Relaxed structures: Zr2TiAl3

One point defect at a time was put into Zr2TiAl3: Al-on-Ti antisite; Zr-on-Ti antisite; Al-on-Zr antisite. The perfect cell has 36 atoms. Its lattice was held, and the atoms relaxed.

Zr2TiAl3 (P63/mmc), relaxed in r2SCAN+SOC:
{"group": "P6_3/mmc", "cell": {"a": 5.413, "c": 8.703}, "sites": [["Al", "6h", 0.1712, 0.3424, 0.25], ["Ti", "2a", 0, 0, 0], ["Zr", "4f", "1/3", "2/3", 0.5523]]}

A neutral Al-on-Ti antisite in Zr2TiAl3 (P63/mmc), 36-atom cell, relaxed in r2SCAN:
{"group": "P-31m", "cell": {"a": 9.377, "c": 8.7}, "sites": [["Al", "1a", 0, 0, 0], ["Al", "6k", 0, 0.1692, 0.2529], ["Al", "12l", 0.1618, 0.4945, 0.2497], ["Ti", "1b", 0, 0, 0.5], ["Ti", "2c", "1/3", "2/3", 0], ["Ti", "2d", "1/3", "2/3", 0.5], ["Zr", "6k", 0, 0.3327, 0.5556], ["Zr", "6k", 0, 0.337, 0.947]]}

A neutral Al-on-Ti antisite in Zr2TiAl3 (P63/mmc), 36-atom cell, relaxed in PBEsol:
{"group": "P-31m", "cell": {"a": 9.305, "c": 8.651}, "sites": [["Al", "1a", 0, 0, 0], ["Al", "6k", 0, 0.1694, 0.2531], ["Al", "12l", 0.162, 0.4948, 0.2497], ["Ti", "1b", 0, 0, 0.5], ["Ti", "2c", "1/3", "2/3", 0], ["Ti", "2d", "1/3", "2/3", 0.5], ["Zr", "6k", 0, 0.3325, 0.5548], ["Zr", "6k", 0, 0.3373, 0.9476]]}

A neutral Al-on-Ti antisite in Zr2TiAl3 (P63/mmc), 36-atom cell, relaxed in r2SCAN+SOC:
{"group": "P-31m", "cell": {"a": 9.375, "c": 8.703}, "sites": [["Al", "1a", 0, 0, 0], ["Al", "6k", 0, 0.1692, 0.2529], ["Al", "12l", 0.1618, 0.4945, 0.2496], ["Ti", "1b", 0, 0, 0.5], ["Ti", "2c", "1/3", "2/3", 0], ["Ti", "2d", "1/3", "2/3", 0.5], ["Zr", "6k", 0, 0.3327, 0.5555], ["Zr", "6k", 0, 0.3369, 0.9469]]}

A neutral Zr-on-Ti antisite in Zr2TiAl3 (P63/mmc), 36-atom cell, relaxed in r2SCAN:
{"group": "P-31m", "cell": {"a": 9.377, "c": 8.7}, "sites": [["Al", "6k", 0, 0.1749, 0.2575], ["Al", "12l", 0.1621, 0.4969, 0.2503], ["Ti", "1b", 0, 0, 0.5], ["Ti", "2c", "1/3", "2/3", 0], ["Ti", "2d", "1/3", "2/3", 0.5], ["Zr", "1a", 0, 0, 0], ["Zr", "6k", 0, 0.3343, 0.5531], ["Zr", "6k", 0, 0.3358, 0.9484]]}

A neutral Zr-on-Ti antisite in Zr2TiAl3 (P63/mmc), 36-atom cell, relaxed in PBEsol:
{"group": "P-31m", "cell": {"a": 9.305, "c": 8.651}, "sites": [["Al", "6k", 0, 0.1745, 0.2579], ["Al", "12l", 0.1623, 0.497, 0.2503], ["Ti", "1b", 0, 0, 0.5], ["Ti", "2c", "1/3", "2/3", 0], ["Ti", "2d", "1/3", "2/3", 0.5], ["Zr", "1a", 0, 0, 0], ["Zr", "6k", 0, 0.3344, 0.5525], ["Zr", "6k", 0, 0.3355, 0.9493]]}

A neutral Zr-on-Ti antisite in Zr2TiAl3 (P63/mmc), 36-atom cell, relaxed in r2SCAN+SOC:
{"group": "P-31m", "cell": {"a": 9.375, "c": 8.703}, "sites": [["Al", "6k", 0, 0.1749, 0.2575], ["Al", "12l", 0.1621, 0.4969, 0.2503], ["Ti", "1b", 0, 0, 0.5], ["Ti", "2c", "1/3", "2/3", 0], ["Ti", "2d", "1/3", "2/3", 0.5], ["Zr", "1a", 0, 0, 0], ["Zr", "6k", 0, 0.3342, 0.5531], ["Zr", "6k", 0, 0.3358, 0.9484]]}

A neutral Al-on-Zr antisite in Zr2TiAl3 (P63/mmc), 36-atom cell, relaxed in r2SCAN:
{"group": "P31m", "cell": {"a": 9.377, "c": 8.7}, "sites": [["Al", "1a", 0, 0, 0.0172], ["Al", "3c", 0, 0.1635, 0.7407], ["Al", "3c", 0, 0.5041, 0.249], ["Al", "6d", 0.1644, 0.8235, 0.2545], ["Al", "6d", 0.1699, 0.5024, 0.7526], ["Ti", "3c", 0, 0.3283, 0.0044], ["Ti", "3c", 0, 0.3352, 0.4959], ["Zr", "1a", 0, 0, 0.4368], ["Zr", "2b", "1/3", "2/3", 0.0547], ["Zr", "2b", "1/3", "2/3", 0.4518], ["Zr", "3c", 0, 0.668, 0.5537], ["Zr", "3c", 0, 0.6682, 0.9532]]}

A neutral Al-on-Zr antisite in Zr2TiAl3 (P63/mmc), 36-atom cell, relaxed in PBEsol:
{"group": "P31m", "cell": {"a": 9.305, "c": 8.651}, "sites": [["Al", "1a", 0, 0, 0.9778], ["Al", "3c", 0, 0.4957, 0.7515], ["Al", "3c", 0, 0.8363, 0.2595], ["Al", "6d", 0.1642, 0.3394, 0.7457], ["Al", "6d", 0.1699, 0.6673, 0.2476], ["Ti", "3c", 0, 0.6637, 0.5039], ["Ti", "3c", 0, 0.6712, 0.9965], ["Zr", "1a", 0, 0, 0.5611], ["Zr", "2b", "1/3", "2/3", 0.5474], ["Zr", "2b", "1/3", "2/3", 0.9459], ["Zr", "3c", 0, 0.3322, 0.0466], ["Zr", "3c", 0, 0.3322, 0.4467]]}

A neutral Al-on-Zr antisite in Zr2TiAl3 (P63/mmc), 36-atom cell, relaxed in r2SCAN+SOC:
{"group": "P31m", "cell": {"a": 9.375, "c": 8.703}, "sites": [["Al", "1a", 0, 0, 0.9828], ["Al", "3c", 0, 0.496, 0.7511], ["Al", "3c", 0, 0.8365, 0.2593], ["Al", "6d", 0.1644, 0.3409, 0.7455], ["Al", "6d", 0.1699, 0.6674, 0.2474], ["Ti", "3c", 0, 0.6648, 0.5041], ["Ti", "3c", 0, 0.6718, 0.9957], ["Zr", "1a", 0, 0, 0.563], ["Zr", "2b", "1/3", "2/3", 0.5482], ["Zr", "2b", "1/3", "2/3", 0.9454], ["Zr", "3c", 0, 0.3316, 0.0468], ["Zr", "3c", 0, 0.332, 0.4463]]}
